Relaxed structures: Sb4Se3Te3

The amount of Cl in Sb4Se3Te3 was varied, by putting it in place of one Se atom (3-fold site) in cells of 40 and 20 atoms. In each cell the atoms and the lattice relaxed.

Sb4Se3Te3 (C2/m), relaxed in PBE+D3(BJ):
{"group": "C2/m", "cell": {"a": 19.512, "b": 4.15, "c": 7.191, "beta": 96.68}, "sites": [["Sb", "4i", 0.0957, 0.5, 0.183], ["Sb", "4i", 0.1014, 0, 0.7098], ["Se", "2a", 0, 0, 0], ["Se", "4i", 0.1806, 0.5, 0.8943], ["Te", "2d", 0, 0.5, 0.5], ["Te", "4i", 0.1852, 0, 0.3855]]}

Cl substituting for Se (3-fold site) in Sb4Se3Te3 (C2/m), 8.33% Cl, relaxed in PBE+D3(BJ):
40
Lattice="0.8695 8.4279 -7.2527 0.7666 -8.3039 -7.12 -9.695 6.2151 -0.011" pbc="T T T"
Se -1.934 2.177 -13.582
Sb -6.337 4.242 -13.09
Sb -0.61 0.057 -12.296
Te -4.822 2.141 -11.577
Te -4.797 6.329 -11.632
Te 1.208 2.164 -10.808
Te 1.188 -2.008 -10.741
Te -2.414 4.234 -9.984
Te -2.443 0.055 -9.944
Sb -6.613 6.315 -9.282
Sb -6.667 10.504 -9.336
Sb -6.631 2.147 -9.202
Sb -0.794 -2.028 -8.562
Sb -0.862 6.341 -8.556
Sb -0.89 2.144 -8.49
Se -5.299 8.406 -8.015
Se -5.353 -0.003 -7.931
Se -5.287 4.17 -7.942
Se -8.893 2.08 -7.17
Se 0.82 4.256 -7.214
Se -8.857 6.29 -7.206
Se 0.86 8.417 -7.25
Se -2.768 6.318 -6.49
Cl -2.729 -1.997 -6.401
Se -2.759 2.147 -6.413
Sb -7.215 -0.005 -5.86
Sb -7.192 4.18 -5.863
Sb -7.171 8.372 -5.921
Sb -1.421 4.24 -5.16
Sb -1.353 -4.276 -4.993
Sb -1.304 0.152 -5.026
Te -5.648 2.079 -4.397
Te -5.626 6.274 -4.45
Te 0.383 -2.061 -3.589
Te 0.381 2.137 -3.625
Te -3.262 0.032 -2.763
Te -3.244 4.21 -2.782
Sb -7.514 6.244 -2.112
Sb -1.718 2.102 -1.296
Se -6.148 4.14 -0.767

Cl substituting for Se (3-fold site) in Sb4Se3Te3 (C2/m), 16.7% Cl, relaxed in PBE+D3(BJ):
20
Lattice="-0.0093 8.4843 0.012 0.8499 4.2309 -7.0963 -9.7673 -2.1101 0.0808" pbc="T T T"
Se -8.916 6.344 -7.008
Cl -2.797 10.578 -6.352
Se -2.717 6.356 -6.262
Sb -7.187 4.241 -5.751
Sb -7.265 8.484 -5.738
Sb -1.35 4.302 -4.988
Sb -1.303 8.421 -4.979
Te -5.662 2.107 -4.311
Te -5.687 6.383 -4.303
Te 0.411 2.115 -3.544
Te 0.319 6.35 -3.542
Te -3.259 4.264 -2.703
Te -3.246 8.462 -2.698
Sb -7.489 2.111 -1.984
Sb -7.539 6.395 -1.975
Sb -1.718 2.127 -1.283
Sb -1.666 6.366 -1.302
Se -6.191 0.019 -0.688
Se -6.222 4.236 -0.717
Se -0.006 0.019 -0.002
